Computed properties of SrGeH6 (Fm-3m)

SrGeH6 was derived from SrGeF6 (Fm-3m) by replacing F by H.

How was it computed?
Our DFT code relaxed the cell in HSE06, with our DFT code's soft PAW datasets, plane waves to 420 eV, Gaussian smearing of 0.02 eV. A copy was also relaxed with r2SCAN (our DFT code) and the machine-learned potential SevenNet-0.

Computing times, on virtual CPUs of a shared AMD EPYC server
Method | k-points | One run
HSE06 (our DFT code) | 5×5×5 | 27 s on 1 CPU
r2SCAN (our DFT code) | 5×5×5 | 11 s on 1 CPU
SCAN (VASP) | 5×5×5 | not given
r2SCAN-L (VASP) | 5×5×5 | not given
DD-RSH-CAM (VASP) | 3×3×3 | not given
HSE06+BSE (VASP) | 6×6×6 | not given
SevenNet-0 | n/a | under 1 s on 1 CPU
One run is the wall time to compute the 8-atom cell from scratch, at fixed geometry with those k-points, plus any analysis of its bands, orbitals and charges, which differs between methods. One run of DD-RSH-CAM (VASP) leaves out the run for its permittivity. The time of a method with +BSE in its name includes its semilocal bands and screening, but not the run whose gap it borrows.

A machine-learned potential finds that this structure, once disturbed, distorts and gains at least 86 meV per atom.

What does the calculation predict?
Property | Method and value
Band gap (eV) | HSE06 gives 2.16, r2SCAN gives 1.55
Formation energy (eV/atom) | HSE06 gives 0.068, r2SCAN gives 0.056, SevenNet-0 gives −0.072
Volume per atom (Å³) | HSE06 gives 16.33, r2SCAN gives 16.28, SevenNet-0 gives 17.16
Bulk modulus (GPa) | HSE06 gives 28, r2SCAN gives 28, SevenNet-0 gives 16
Harmonic-mean electron mass (m_e) | r2SCAN gives 0.382

In HSE06 the gap is indirect. The hybrid DD-RSH-CAM in the program VASP disagrees on the band gap, giving 3.69 eV. PBEsol in the program GPAW disagrees on the band gap, giving 0.99 eV. Excitons were added by the Bethe-Salpeter equation (HSE06+BSE, in VASP), on r2SCAN bands moved rigidly to the gap of HSE06. In tests, such excitons' binding energies lay 10 to 90% above those of published calculations. The ions are held still. In a polar crystal their screening weakens the real binding, at times severalfold if it is well under 1 eV. In HSE06+BSE, the lowest direct exciton's binding energy is 0.82 eV. The binding energy counts from the smallest direct gap, and that exciton is dark or weak.

What is known of its stability?
At 0 K, PBEsol in the program GPAW finds it unstable, with imaginary vibration at the zone centre (down to 220i cm⁻¹). In HSE06 it is unstable against its elements.

Where are the atoms?
data_SrGeH6
_symmetry_space_group_name_H-M 'Fm-3m'
_symmetry_Int_Tables_number 225
_cell_length_a 8.055
_cell_length_b 8.055
_cell_length_c 8.055
_cell_angle_alpha 90
_cell_angle_beta 90
_cell_angle_gamma 90
loop_
_atom_site_label
_atom_site_fract_x
_atom_site_fract_y
_atom_site_fract_z
H1 0 0 0.2934
Ge1 0 0 0.5
Sr1 0 0 0